NaSbBr4 (P2/m)

This crystal was modelled from NaSbCl4 (C2/m; itself made from MgCl2 by substitution) by rearranging the Na and Sb atoms into a pattern of space group P2/m, then replacing Cl by Br.

PBE+D3(BJ): plane-wave DFT (VASP), gave the structure
HSE06@PBE: hybrid DFT (GPAW), at the PBE+D3(BJ) geometry
MACE-MPA-0+D3(BJ): machine-learned potential, relaxed for itself

Computing times, on virtual CPUs of a shared server
Method | k-points | One run
PBE+D3(BJ) (VASP) | 5×7×4 | not given
HSE06@PBE (GPAW) | 3×4×3 | 1.9 min on 2 CPUs
MACE-MPA-0+D3(BJ) | n/a | under 1 s on 1 CPU
One run is the wall time to compute the 6-atom cell from scratch, at fixed geometry with those k-points, plus any analysis of its bands, orbitals and charges, which differs between methods.

The formation energy's elemental references include the Br2 molecule.

Property | Method and value
Band gap (eV) | PBE+D3(BJ) gives 1.63, HSE06@PBE gives 2.35
Formation energy (eV/atom) | PBE+D3(BJ) gives −1.136, MACE-MPA-0+D3(BJ) gives −1.204
Volume per atom (Å³) | PBE+D3(BJ) gives 31.29, MACE-MPA-0+D3(BJ) gives 32.18
Bulk modulus (GPa) | MACE-MPA-0+D3(BJ) gives 11
Harmonic-mean electron mass (m_e) | PBE+D3(BJ) gives 0.481
Harmonic-mean hole mass (m_e) | PBE+D3(BJ) gives 1.05

In PBE+D3(BJ) the gap is indirect; the valence edge is mainly Br p; the conduction edge is mainly Sb p and Br p.

At 0 K, MACE-MPA-0+D3(BJ) finds it unstable, with imaginary vibration in a supercell of 24 atoms (down to 46i cm⁻¹).

The crystal is monoclinic (P2/m). Its primitive cell in POSCAR format:
NaSbBr4
1.0
5.7885 -0.0195 3.3664
0.0057 -4.1122 -0.0336
1.2906 0.0601 -7.1357
Na Sb Br
1 1 4
Direct
0 0 0
0 0.5 0.5
0.7363 0 0.2632
0.7534 0.5 0.7398
0.2637 0 0.7368
0.2466 0.5 0.2602

Na has 6 Br at 2.90 to 3.01 Å; Sb has 6 Br at 2.78 to 2.87 Å.